Relaxed structures: Mg3Zr2TiN6

In Mg3Zr2TiN6, every Mg atom was replaced by Ca, Cu or Zn. Each began in the structure of Mg3Zr2TiN6, and the atoms and the lattice relaxed within its symmetry.

Mg3Zr2TiN6 (C2/m), relaxed in r2SCAN:
{"group": "C2/m", "cell": {"a": 5.454, "b": 9.455, "c": 5.395, "beta": 109.59}, "sites": [["Mg", "2a", 0, 0, 0], ["Mg", "4g", 0, 0.3376, 0], ["N", "4i", 0.2446, 0.5, 0.2662], ["N", "8j", 0.2397, 0.3388, 0.7363], ["Ti", "2d", 0, 0.5, 0.5], ["Zr", "4h", 0, 0.1669, 0.5]]}

Mg3Zr2TiN6 (C2/m), relaxed in r2SCAN+SOC:
{"group": "C2/m", "cell": {"a": 5.454, "b": 9.455, "c": 5.395, "beta": 109.59}, "sites": [["Mg", "2a", 0, 0, 0], ["Mg", "4g", 0, 0.3376, 0], ["N", "4i", 0.2446, 0.5, 0.2662], ["N", "8j", 0.2397, 0.3388, 0.7363], ["Ti", "2d", 0, 0.5, 0.5], ["Zr", "4h", 0, 0.1669, 0.5]]}

Mg3Zr2TiN6 (C2/m), relaxed in HSEsol+SOC:
{"group": "C2/m", "cell": {"a": 5.408, "b": 9.375, "c": 5.35, "beta": 109.6}, "sites": [["Mg", "2a", 0, 0, 0], ["Mg", "4g", 0, 0.3374, 0], ["N", "4i", 0.2444, 0.5, 0.2677], ["N", "8j", 0.2389, 0.3391, 0.7349], ["Ti", "2d", 0, 0.5, 0.5], ["Zr", "4h", 0, 0.1669, 0.5]]}

Ca3Zr2TiN6 (C2/m), relaxed in PBEsol:
{"group": "C2/m", "cell": {"a": 5.592, "b": 9.686, "c": 5.819, "beta": 108.67}, "sites": [["Ca", "2a", 0, 0, 0], ["Ca", "4g", 0, 0.3348, 0], ["N", "4i", 0.247, 0, 0.712], ["N", "8j", 0.2327, 0.3381, 0.7126], ["Ti", "2d", 0, 0.5, 0.5], ["Zr", "4h", 0, 0.1668, 0.5]]}

Ca3Zr2TiN6 (C2/m), relaxed in HSE06:
{"group": "C2/m", "cell": {"a": 5.613, "b": 9.723, "c": 5.851, "beta": 108.63}, "sites": [["Ca", "2a", 0, 0, 0], ["Ca", "4g", 0, 0.335, 0], ["N", "4i", 0.2468, 0, 0.71], ["N", "8j", 0.2318, 0.3383, 0.7107], ["Ti", "2d", 0, 0.5, 0.5], ["Zr", "4h", 0, 0.1668, 0.5]]}

Ca3Zr2TiN6 (C2/m), relaxed in HSEsol+SOC:
{"group": "C2/m", "cell": {"a": 5.576, "b": 9.658, "c": 5.809, "beta": 108.64}, "sites": [["Ca", "2a", 0, 0, 0], ["Ca", "4g", 0, 0.3349, 0], ["N", "4i", 0.2473, 0, 0.7105], ["N", "8j", 0.2319, 0.3385, 0.7112], ["Ti", "2d", 0, 0.5, 0.5], ["Zr", "4h", 0, 0.1668, 0.5]]}

Cu3Zr2TiN6 (C2/m), unstable to distortion according to a learned potential, relaxed in PBEsol:
{"group": "C2/m", "cell": {"a": 5.429, "b": 9.79, "c": 4.933, "beta": 101.87}, "sites": [["Cu", "2a", 0, 0, 0], ["Cu", "4g", 0, 0.3633, 0], ["N", "4i", 0.225, 0, 0.7372], ["N", "8j", 0.202, 0.3421, 0.7258], ["Ti", "2d", 0, 0.5, 0.5], ["Zr", "4h", 0, 0.1679, 0.5]]}

Cu3Zr2TiN6 (C2/m), unstable to distortion according to a learned potential, relaxed in HSE06:
{"group": "C2/m", "cell": {"a": 5.421, "b": 9.82, "c": 5.04, "beta": 99.73}, "sites": [["Cu", "2a", 0, 0, 0], ["Cu", "4g", 0, 0.36, 0], ["N", "4i", 0.2196, 0, 0.7317], ["N", "8j", 0.1934, 0.3422, 0.7177], ["Ti", "2d", 0, 0.5, 0.5], ["Zr", "4h", 0, 0.167, 0.5]]}

Zn3Zr2TiN6 (C2/m), unstable to distortion according to a learned potential, relaxed in PBEsol (doubtful: two programs disagree under PBEsol):
{"group": "C2/m", "cell": {"a": 5.418, "b": 9.686, "c": 5.125, "beta": 102.49}, "sites": [["N", "4i", 0.2281, 0, 0.7307], ["N", "8j", 0.2101, 0.3406, 0.7279], ["Ti", "2d", 0, 0.5, 0.5], ["Zn", "2a", 0, 0, 0], ["Zn", "4g", 0, 0.3489, 0], ["Zr", "4h", 0, 0.1678, 0.5]]}

Zn3Zr2TiN6 (C2/m), unstable to distortion according to a learned potential, relaxed in r2SCAN+SOC:
{"group": "C2/m", "cell": {"a": 5.435, "b": 9.765, "c": 5.169, "beta": 101.39}, "sites": [["N", "4i", 0.2246, 0, 0.7303], ["N", "8j", 0.2057, 0.3407, 0.7254], ["Ti", "2d", 0, 0.5, 0.5], ["Zn", "2a", 0, 0, 0], ["Zn", "4g", 0, 0.3504, 0], ["Zr", "4h", 0, 0.1679, 0.5]]}

Zn3Zr2TiN6 (C2/m), unstable to distortion according to a learned potential, relaxed in HSE06:
{"group": "C2/m", "cell": {"a": 5.446, "b": 9.561, "c": 5.244, "beta": 107.86}, "sites": [["N", "4i", 0.2475, 0, 0.7301], ["N", "8j", 0.2293, 0.3402, 0.7317], ["Ti", "2d", 0, 0.5, 0.5], ["Zn", "2a", 0, 0, 0], ["Zn", "4g", 0, 0.3439, 0], ["Zr", "4h", 0, 0.1675, 0.5]]}

Zn3Zr2TiN6 (C2/m), unstable to distortion according to a learned potential, relaxed in HSEsol+SOC:
{"group": "C2/m", "cell": {"a": 5.422, "b": 9.478, "c": 5.21, "beta": 108.74}, "sites": [["N", "4i", 0.2492, 0.5, 0.2689], ["N", "8j", 0.2327, 0.3401, 0.7338], ["Ti", "2d", 0, 0.5, 0.5], ["Zn", "2a", 0, 0, 0], ["Zn", "4g", 0, 0.3426, 0], ["Zr", "4h", 0, 0.1674, 0.5]]}
